Crystal record: Ti2Pt2AlP (R3m)

The starting structure is that of TiPtGe (F-43m), with Ge replaced by equal parts of Al and P in one ordered arrangement.

How was it computed?
The geometry is from PBE (VASP, 450 eV cutoff) under symmetry constraints. Single-point runs followed with G0W0@PBE (VASP). Values from the machine-learned potential PET-OMat-S and r2SCAN (our DFT code) follow a separate relaxation.

Computing times, on virtual CPUs of a shared Intel Xeon (Granite Rapids) server
Method | k-points | One run
PBE (VASP) | 7×7×7 | not given
r2SCAN (our DFT code) | 7×7×7 | 42 s on 1 CPU
r2SCANh (our DFT code) | 4×4×4 | 3.1 min on 1 CPU
G0W0@PBE (VASP) | 3×3×3 | not given
PET-OMat-S | n/a | under 1 s on 1 CPU
One run is the wall time to compute the 6-atom cell from scratch, at fixed geometry with those k-points, plus any analysis of its bands, orbitals and charges, which differs between methods.

The G0W0@PBE k-mesh misses a band edge, which was reached by a step of 0.49 eV along the PBE bands. Spin-orbit coupling is left out of the properties listed below, though the crystal holds Pt. The formation energy's elemental references include orthorhombic P.

What does the calculation predict?
Band gap (eV): PBE gives 0.66, G0W0@PBE gives 0.91, r2SCAN gives 0.88
Formation energy (eV/atom): PBE gives −0.888, PET-OMat-S gives −0.876, r2SCAN gives −1.012
Volume per atom (Å³): PBE gives 17.43, PET-OMat-S gives 17.47, r2SCAN gives 17.17
Bulk modulus (GPa): PET-OMat-S gives 138
Harmonic-mean electron mass (m_e): PBE gives 0.564, r2SCAN gives 0.579
Harmonic-mean hole mass (m_e): PBE gives 0.94, r2SCAN gives 0.95

In PBE the gap is direct; the conduction edge is mainly Ti d. The hybrid r2SCANh in our DFT code disagrees on the band gap, giving 1.42 eV.

What is known of its stability?
At 0 K, PET-OMat-S finds no imaginary vibration in a supercell of 24 atoms.

Where are the atoms?
The crystal is trigonal (R3m). Its primitive cell in extended XYZ format, in Å:
6
Lattice="2.0947 3.628 0 -2.0947 3.628 0 0 -2.4187 6.8789" pbc="T T T"
Al 0 0 5.152
P 0 4.837 1.771
Ti 0 4.837 6.845
Ti 0 2.419 3.434
Pt 0 4.837 4.292
Pt 0 2.419 0.863